Relaxed structures: MgGeN2

Biaxial strain was applied to MgGeN2 in the (001) plane. Positive strain is tensile. Indices refer to the conventional cell of the ordered crystal (Pna21). The atoms and the rest of the lattice relaxed, so that the only stress is the imposed one.

MgGeN2 (Pna21), +1% biaxial strain in the (001) plane, relaxed in PBEsol (VASP):
{"group": "Pna2_1", "cell": {"a": 5.554, "b": 6.686, "c": 5.14}, "sites": [["Ge", "4a", 0.0733, 0.1262, 0.0065], ["Mg", "4a", 0.0849, 0.6232, 0.9974], ["N", "4a", 0.059, 0.1061, 0.369], ["N", "4a", 0.1009, 0.6443, 0.4071]]}

MgGeN2 (Pna21), +2% biaxial strain in the (001) plane, relaxed in PBEsol (VASP):
{"group": "Pna2_1", "cell": {"a": 5.609, "b": 6.752, "c": 5.106}, "sites": [["Ge", "4a", 0.0729, 0.1264, 0.0056], ["Mg", "4a", 0.0855, 0.6231, 0.995], ["N", "4a", 0.0584, 0.1055, 0.3706], ["N", "4a", 0.1016, 0.6448, 0.4087]]}

MgGeN2 (Pna21), +3% biaxial strain in the (001) plane, relaxed in PBEsol (VASP):
{"group": "Pna2_1", "cell": {"a": 5.664, "b": 6.819, "c": 5.069}, "sites": [["Ge", "4a", 0.0724, 0.1267, 0.0047], ["Mg", "4a", 0.0862, 0.623, 0.9925], ["N", "4a", 0.0577, 0.105, 0.3723], ["N", "4a", 0.1024, 0.6453, 0.4105]]}

MgGeN2 (Pna21), +3% biaxial strain in the (001) plane, other dimensions held, relaxed in PBEsol (VASP):
{"group": "Pna2_1", "cell": {"a": 5.664, "b": 6.819, "c": 5.174}, "sites": [["Ge", "4a", 0.0721, 0.1263, 0.006], ["Mg", "4a", 0.0865, 0.6234, 0.996], ["N", "4a", 0.0577, 0.1047, 0.3688], ["N", "4a", 0.103, 0.6457, 0.4093]]}
